Relaxed structures: HfZrS2Se2

The amount of Bi in a sheet of HfZrS2Se2 was varied, by putting it in place of one Zr atom in cells of 36 and 24 atoms. In each cell the atoms and the in-plane lattice relaxed.

A sheet of HfZrS2Se2, relaxed in r2SCAN:
6
Lattice="6.4542 0 0 0 3.7355 0 0 0 16.2214" pbc="T T F"
Se 5.327 1.868 6.527
S 2.087 0 6.706
Hf 6.43 0 8.12
Zr 3.147 1.868 8.099
S 0.987 1.868 9.509
Se 4.269 0 9.699

Bi substituting for Zr in a sheet of HfZrS2Se2, 16.7% Bi, relaxed in r2SCAN:
36
Lattice="12.9916 0 0 -6.4958 11.2438 0 0 0 16.2214" pbc="T T F"
Se 5.558 1.874 6.473
Se 11.837 1.874 6.527
Se -1.16 5.648 6.528
Se 5.369 5.62 6.524
Se 5.336 9.344 6.528
Se -1.127 9.372 6.524
S 1.994 3.9 6.646
S -4.502 11.091 6.646
S 8.63 -0.001 6.716
S 8.63 3.749 6.716
S 2.08 7.521 6.699
S 8.575 7.471 6.699
Hf 12.964 0 8.123
Bi 3.251 1.874 8.127
Zr 9.664 1.874 8.12
Hf -0.027 3.748 8.123
Hf 6.496 3.759 8.124
Zr 3.135 5.627 8.065
Zr 9.665 5.625 8.104
Hf -0.028 7.495 8.124
Hf 6.468 7.497 8.124
Zr -3.361 9.365 8.065
Zr 3.169 9.367 8.104
Hf 0 11.232 8.124
S 0.823 1.874 9.544
S 7.488 1.874 9.522
S 0.99 5.63 9.518
S 7.505 5.649 9.512
S 1.009 9.343 9.512
S 7.486 9.362 9.518
Se 10.766 3.758 9.709
Se 4.386 3.916 9.739
Se -2.192 7.471 9.693
Se 4.304 7.521 9.693
Se -2.11 11.076 9.739
Se 4.27 11.234 9.709

Bi substituting for Zr in a sheet of HfZrS2Se2, 16.7% Bi, relaxed in PBEsol:
36
Lattice="12.7794 0 0 -6.3897 11.0616 0 0 0 16.2214" pbc="T T F"
Se 5.472 1.844 6.459
Se 11.637 1.844 6.514
Se 5.281 5.527 6.505
Se -1.143 5.557 6.506
Se -1.109 9.222 6.505
Se 5.247 9.191 6.506
S 1.958 3.836 6.634
S -4.431 10.913 6.634
S 8.495 0.004 6.703
S 8.495 3.683 6.703
S 8.435 7.347 6.68
S 2.046 7.402 6.68
Bi 3.198 1.844 8.138
Zr 9.506 1.844 8.128
Hf -0.035 3.692 8.125
Hf 6.393 3.702 8.126
Zr 3.085 5.544 8.061
Zr 9.507 5.532 8.099
Hf -0.028 7.374 8.121
Hf 6.362 7.375 8.121
Zr -3.305 9.205 8.061
Zr 3.118 9.217 8.099
Hf 0.003 11.047 8.126
Hf 6.355 11.057 8.125
S 7.363 1.844 9.539
S 0.978 5.54 9.529
S 7.386 5.562 9.526
S 0.997 9.186 9.526
S 7.368 9.209 9.529
S 0.798 1.844 9.564
Se 10.586 3.7 9.729
Se -2.155 7.347 9.706
Se 4.235 7.402 9.706
Se 4.197 11.049 9.729
Se 4.318 3.875 9.758
Se -2.072 10.874 9.758

Bi substituting for Zr in a sheet of HfZrS2Se2, 25% Bi, relaxed in r2SCAN:
24
Lattice="-6.5193 7.5069 0 -6.5193 -7.5069 0 0 0 16.2214" pbc="T T F"
Se -7.687 -5.63 6.516
Se -7.676 -1.838 6.528
Se -7.461 1.877 6.483
Se -7.676 5.591 6.528
S -4.525 -3.612 6.636
S -11.044 -0.141 6.636
S -4.395 0.019 6.715
S -4.395 3.734 6.715
Hf -6.54 -3.756 8.11
Zr -9.887 -1.88 8.068
Zr -3.368 -1.874 8.068
Hf -6.527 -0.009 8.14
Hf -0.021 0.003 8.11
Bi -9.782 1.877 8.123
Zr -3.339 1.877 8.127
Hf -6.527 3.762 8.14
S -5.698 -5.63 9.538
S -5.507 -1.906 9.517
S -5.522 1.877 9.533
S -5.507 5.66 9.517
Se -8.751 -3.754 9.692
Se -2.232 0.001 9.692
Se -8.629 -0.156 9.753
Se -8.629 3.909 9.753

Bi substituting for Zr in a sheet of HfZrS2Se2, 25% Bi, relaxed in PBEsol:
24
Lattice="-6.4139 7.3873 0 -6.4139 -7.3873 0 0 0 16.2214" pbc="T T F"
Se -7.568 -5.54 6.502
Se -7.553 -1.802 6.511
Se -7.331 1.847 6.465
Se -7.553 5.496 6.511
S -4.456 -3.551 6.619
S -10.87 -0.142 6.619
S -4.32 0.024 6.701
S -4.32 3.67 6.701
Hf -6.439 -3.692 8.108
Zr -9.726 -1.859 8.067
Zr -3.312 -1.835 8.067
Hf -6.421 -0.009 8.142
Hf -0.025 -0.002 8.108
Bi -9.624 1.847 8.125
Zr -3.283 1.847 8.131
Hf -6.421 3.703 8.142
S -5.414 -1.88 9.53
S -5.433 1.847 9.547
S -5.414 5.574 9.53
S -5.616 -5.54 9.554
Se -8.611 -3.693 9.71
Se -2.197 -0.001 9.71
Se -8.486 -0.169 9.77
Se -8.486 3.863 9.77
